Relaxed structures: MnPdGa2

In MnPdGa2, every Pd atom was replaced by Ni, Cu, Ag or Pt. Each began in the structure of MnPdGa2, and the atoms and the lattice relaxed within its symmetry.

MnPdGa2 (P4/mmm), spin-polarized, not the ground state, relaxed in WC (GPAW):
{"group": "P4/mmm", "cell": {"a": 2.796, "c": 6.975}, "sites": [["Ga", "2h", 0.5, 0.5, 0.2403], ["Mn", "1a", 0, 0, 0], ["Pd", "1b", 0, 0, 0.5]]}

MnPdGa2 (P4/mmm), spin-polarized, not the ground state, relaxed in MS2 (GPAW):
{"group": "P4/mmm", "cell": {"a": 2.79, "c": 7.025}, "sites": [["Ga", "2h", 0.5, 0.5, 0.2437], ["Mn", "1a", 0, 0, 0], ["Pd", "1b", 0, 0, 0.5]]}

MnNiGa2 (P4/mmm), spin-polarized, relaxed in WC (GPAW):
{"group": "P4/mmm", "cell": {"a": 2.733, "c": 6.66}, "sites": [["Ga", "2h", 0.5, 0.5, 0.2594], ["Mn", "1a", 0, 0, 0], ["Ni", "1b", 0, 0, 0.5]]}

MnNiGa2 (P4/mmm), spin-polarized, relaxed in MS2 (GPAW):
{"group": "P4/mmm", "cell": {"a": 2.719, "c": 6.751}, "sites": [["Ga", "2h", 0.5, 0.5, 0.2623], ["Mn", "1a", 0, 0, 0], ["Ni", "1b", 0, 0, 0.5]]}

MnCuGa2 (P4/mmm), spin-polarized, relaxed in WC (GPAW):
{"group": "P4/mmm", "cell": {"a": 2.698, "c": 7.219}, "sites": [["Cu", "1b", 0, 0, 0.5], ["Ga", "2h", 0.5, 0.5, 0.2448], ["Mn", "1a", 0, 0, 0]]}

MnCuGa2 (P4/mmm), spin-polarized, relaxed in MS2 (GPAW):
{"group": "P4/mmm", "cell": {"a": 2.69, "c": 7.26}, "sites": [["Cu", "1b", 0, 0, 0.5], ["Ga", "2h", 0.5, 0.5, 0.2492], ["Mn", "1a", 0, 0, 0]]}

MnAgGa2 (P4/mmm), spin-polarized, relaxed in WC (GPAW):
{"group": "P4/mmm", "cell": {"a": 2.741, "c": 7.782}, "sites": [["Ag", "1b", 0, 0, 0.5], ["Ga", "2h", 0.5, 0.5, 0.2205], ["Mn", "1a", 0, 0, 0]]}

MnAgGa2 (P4/mmm), spin-polarized, relaxed in MS2 (GPAW):
{"group": "P4/mmm", "cell": {"a": 2.729, "c": 7.845}, "sites": [["Ag", "1b", 0, 0, 0.5], ["Ga", "2h", 0.5, 0.5, 0.2239], ["Mn", "1a", 0, 0, 0]]}

MnPtGa2 (P4/mmm), spin-polarized, not the ground state, unstable to distortion according to a learned potential, relaxed in WC (GPAW):
{"group": "P4/mmm", "cell": {"a": 2.801, "c": 7.069}, "sites": [["Ga", "2h", 0.5, 0.5, 0.2377], ["Mn", "1a", 0, 0, 0], ["Pt", "1b", 0, 0, 0.5]]}

MnPtGa2 (P4/mmm), spin-polarized, not the ground state, unstable to distortion according to a learned potential, relaxed in MS2 (GPAW):
{"group": "P4/mmm", "cell": {"a": 2.796, "c": 7.094}, "sites": [["Ga", "2h", 0.5, 0.5, 0.2418], ["Mn", "1a", 0, 0, 0], ["Pt", "1b", 0, 0, 0.5]]}

MnNiGa2 (P4/mmm), held on the lattice of MnPdGa2, spin-polarized, relaxed in PBEsol (VASP):
{"group": "P4/mmm", "cell": {"a": 2.78, "c": 6.973}, "sites": [["Ga", "2h", 0.5, 0.5, 0.2614], ["Mn", "1a", 0, 0, 0], ["Ni", "1b", 0, 0, 0.5]]}

MnNiGa2 (P4/mmm), held on the lattice of MnPdGa2, spin-polarized, relaxed in WC (GPAW):
{"group": "P4/mmm", "cell": {"a": 2.796, "c": 6.974}, "sites": [["Ga", "2h", 0.5, 0.5, 0.2618], ["Mn", "1a", 0, 0, 0], ["Ni", "1b", 0, 0, 0.5]]}

MnNiGa2 (P4/mmm), held on the lattice of MnPdGa2, spin-polarized, relaxed in MS2 (GPAW):
{"group": "P4/mmm", "cell": {"a": 2.791, "c": 7.022}, "sites": [["Ga", "2h", 0.5, 0.5, 0.2654], ["Mn", "1a", 0, 0, 0], ["Ni", "1b", 0, 0, 0.5]]}
